Relaxed structures: Cs2Ca2PAs

The amount of Bi in Cs2Ca2PAs was varied, by putting it in place of one P atom in cells of 48 and 24 atoms. In each cell the atoms and the lattice relaxed.

Bi substituting for P in Cs2Ca2PAs (P4mm), 12.5% Bi, relaxed in HSE06:
{"group": "I4mm", "cell": {"a": 14.626, "c": 16.549}, "sites": [["As", "8d", 0, 0.2501, 0.7282], ["As", "8d", 0, 0.2517, 0.2252], ["Bi", "2a", 0, 0, 0.4182], ["Ca", "8c", 0.1251, 0.1251, 0.8182], ["Ca", "8c", 0.1301, 0.1301, 0.3125], ["Ca", "16e", 0.124, 0.375, 0.8173], ["Cs", "2a", 0, 0, 0.1287], ["Cs", "2a", 0, 0, 0.643], ["Cs", "4b", 0, 0.5, 0.1297], ["Cs", "8c", 0.2466, 0.2466, 0.6273], ["Cs", "8d", 0, 0.2496, 0.0004], ["Cs", "8d", 0, 0.2547, 0.5019], ["P", "2a", 0, 0, 0.9005], ["P", "4b", 0, 0.5, 0.3999], ["P", "8c", 0.2489, 0.2489, 0.8989]]}

Bi substituting for P in Cs2Ca2PAs (P4mm), 12.5% Bi, relaxed in PBEsol:
{"group": "I4mm", "cell": {"a": 14.442, "c": 16.2}, "sites": [["As", "8d", 0, 0.2501, 0.7273], ["As", "8d", 0, 0.252, 0.224], ["Bi", "2a", 0, 0, 0.4188], ["Ca", "8c", 0.1251, 0.1251, 0.8186], ["Ca", "8c", 0.1301, 0.1301, 0.3119], ["Ca", "16e", 0.1241, 0.3751, 0.8175], ["Cs", "2a", 0, 0, 0.1277], ["Cs", "2a", 0, 0, 0.6435], ["Cs", "4b", 0, 0.5, 0.1288], ["Cs", "8c", 0.2466, 0.2466, 0.6264], ["Cs", "8d", 0, 0.2499, 0.0007], ["Cs", "8d", 0, 0.255, 0.5024], ["P", "2a", 0, 0, 0.9019], ["P", "4b", 0, 0.5, 0.4013], ["P", "8c", 0.2491, 0.2491, 0.9003]]}

Bi substituting for P in Cs2Ca2PAs (P4mm), 12.5% Bi, relaxed in r2SCAN:
{"group": "I4mm", "cell": {"a": 14.598, "c": 16.521}, "sites": [["As", "8d", 0, 0.2502, 0.7287], ["As", "8d", 0, 0.2517, 0.2257], ["Bi", "2a", 0, 0, 0.4176], ["Ca", "8c", 0.1251, 0.1251, 0.8181], ["Ca", "8c", 0.13, 0.13, 0.3123], ["Ca", "16e", 0.1241, 0.3751, 0.8172], ["Cs", "2a", 0, 0, 0.1277], ["Cs", "2a", 0, 0, 0.6426], ["Cs", "4b", 0, 0.5, 0.1288], ["Cs", "8c", 0.2467, 0.2467, 0.6263], ["Cs", "8d", 0, 0.2496, 0.001], ["Cs", "8d", 0, 0.2554, 0.5028], ["P", "2a", 0, 0, 0.9003], ["P", "4b", 0, 0.5, 0.3999], ["P", "8c", 0.249, 0.249, 0.8989]]}

Bi substituting for P in Cs2Ca2PAs (P4mm), 25% Bi, relaxed in HSE06:
{"group": "I4mm", "cell": {"a": 10.4, "c": 16.682}, "sites": [["As", "8c", 0.2494, 0.2494, 0.9771], ["Bi", "2a", 0, 0, 0.6685], ["Ca", "8d", 0, 0.2493, 0.0674], ["Ca", "8d", 0, 0.2589, 0.563], ["Cs", "2a", 0, 0, 0.3805], ["Cs", "2a", 0, 0, 0.8923], ["Cs", "4b", 0, 0.5, 0.3755], ["Cs", "8c", 0.2467, 0.2467, 0.2512], ["P", "2a", 0, 0, 0.1482], ["P", "4b", 0, 0.5, 0.147]]}

Bi substituting for P in Cs2Ca2PAs (P4mm), 25% Bi, relaxed in PBEsol:
{"group": "I4mm", "cell": {"a": 10.27, "c": 16.327}, "sites": [["As", "8c", 0.2491, 0.2491, 0.9761], ["Bi", "2a", 0, 0, 0.6689], ["Ca", "8d", 0, 0.2493, 0.0677], ["Ca", "8d", 0, 0.2589, 0.5625], ["Cs", "2a", 0, 0, 0.3795], ["Cs", "2a", 0, 0, 0.8927], ["Cs", "4b", 0, 0.5, 0.3746], ["Cs", "8c", 0.2464, 0.2464, 0.2517], ["P", "2a", 0, 0, 0.1499], ["P", "4b", 0, 0.5, 0.1485]]}

Bi substituting for P in Cs2Ca2PAs (P4mm), 25% Bi, relaxed in r2SCAN:
{"group": "I4mm", "cell": {"a": 10.381, "c": 16.645}, "sites": [["As", "8c", 0.2493, 0.2493, 0.9776], ["Bi", "2a", 0, 0, 0.6678], ["Ca", "8d", 0, 0.2494, 0.0672], ["Ca", "8d", 0, 0.2588, 0.5628], ["Cs", "2a", 0, 0, 0.3796], ["Cs", "2a", 0, 0, 0.8919], ["Cs", "4b", 0, 0.5, 0.3744], ["Cs", "8c", 0.246, 0.246, 0.252], ["P", "2a", 0, 0, 0.1483], ["P", "4b", 0, 0.5, 0.147]]}
